Crystal record: Sr4Al2PN (Amm2)

This crystal was derived from Sr4In2PN (Amm2; itself made from Ca2AuN by substitution) by replacing In by Al.

Method
The geometry is from r2SCAN (our DFT code, 500 eV cutoff) under symmetry constraints. Values from PBE (our DFT code) and the machine-learned potential MACE-MPA-0 follow a separate relaxation.

Computing times, on virtual CPUs of a shared Intel Xeon (Granite Rapids) server
Method | k-points | One run
r2SCAN (our DFT code) | 9×7×9 | 1.7 min on 2 CPUs
r2SCAN (VASP) | 9×7×9 | not given
PBE (our DFT code) | 9×7×9 | 75 s on 1 CPU
MACE-MPA-0 | n/a | under 1 s on 1 CPU
One run is the wall time to compute the 8-atom cell from scratch, at fixed geometry with those k-points, plus any analysis of its bands, orbitals and charges, which differs between methods.

A machine-learned potential finds that this structure, once disturbed, distorts and gains at least 97 meV per atom. The density of states is a broadened average over interpolated bands, and can be 20% or more from the value at the Fermi level itself. The formation energy's elemental references include orthorhombic P.

Structure
The crystal is orthorhombic (Amm2). Its primitive cell in extended XYZ format, in Å:
8
Lattice="0 -4.0069 0 5.249 0 0 0 2.0034 11.168" pbc="T T T"
N 2.624 0 4.182
P 0 -2.003 6.945
Sr 0 0 9.039
Sr 2.624 -2.003 2.446
Sr 0 0 4.592
Sr 2.624 -2.003 5.926
Al 2.624 -2.003 10.756
Al 0 0 0.786

Properties
Method | Formation energy (eV/atom) | Volume per atom (Å³) | Density of states at E_F (states/eV per atom)
r2SCAN | −0.483 | 29.36 | 0.39
PBE | −0.381 | 29.34 | 0.47
MACE-MPA-0 | −0.411 | 28.96 | n/a

It has no band gap in r2SCAN, and the states at the Fermi level are mainly Al p, P p and Sr d.

Stability
At 0 K, MACE-MPA-0 finds a vibration that is very soft or unstable.